Crystal record: KLiO2 (P63/mmc)

This crystal was built from KLiS2 (P63/mmc; itself made from LiO by substitution) by replacing S by O.

VASP relaxed the cell in PBEsol, with PBE PAW potentials (Li_sv, O, K_sv), a 520 eV cutoff, Gaussian smearing of 0.02 eV. That geometry also served for the hybrid HSE06@PBE (GPAW) and mBJ (VASP). A copy was also relaxed with the machine-learned potential MACE-MPA-0+D3(BJ).

Computing times, on virtual CPUs of a shared server
Method | k-points | One run
PBEsol (VASP) | 7×7×3 | not given
mBJ (VASP) | 7×7×3 | not given
HSE06@PBE (GPAW) | 4×4×2 | 98 s on 2 CPUs
MACE-MPA-0+D3(BJ) | n/a | under 1 s on 1 CPU
One run is the wall time to compute the 8-atom cell from scratch, at fixed geometry with those k-points, plus any analysis of its bands, orbitals and charges, which differs between methods.

A machine-learned potential finds that this structure, once disturbed, distorts and gains at least 241 meV per atom. In PBEsol, the conduction edge lies off the points of symmetry and was only roughly located, which at times puts the electron mass 10% or more off.

The crystal is hexagonal (P63/mmc). Its primitive cell in extended XYZ format, in Å:
8
Lattice="4.1026 0 0 -2.0513 3.553 0 0 0 7.2437" pbc="T T T"
Li 0 0 0
Li 0 0 3.622
O 0 2.369 4.666
O 2.051 1.184 1.044
O 2.051 1.184 2.578
O 0 2.369 6.199
K 0 2.369 1.811
K 2.051 1.184 5.433

Property | Method and value
Band gap (eV) | PBEsol gives 2.57, HSE06@PBE gives 4.53, mBJ gives 5.52
Formation energy (eV/atom) | PBEsol gives −0.951, MACE-MPA-0+D3(BJ) gives −1.138
Volume per atom (Å³) | PBEsol gives 13.20, MACE-MPA-0+D3(BJ) gives 13.23
Harmonic-mean electron mass (m_e) | PBEsol gives 0.866
Highest TO phonon at Γ (cm⁻¹) | PBEsol gives 789, MACE-MPA-0+D3(BJ) gives 797

In PBEsol the gap is indirect; the valence edge is mainly O p; the conduction edge is mainly O p and O s.

At 0 K, PBEsol finds it unstable, with imaginary vibration at the zone centre (down to 177i cm⁻¹).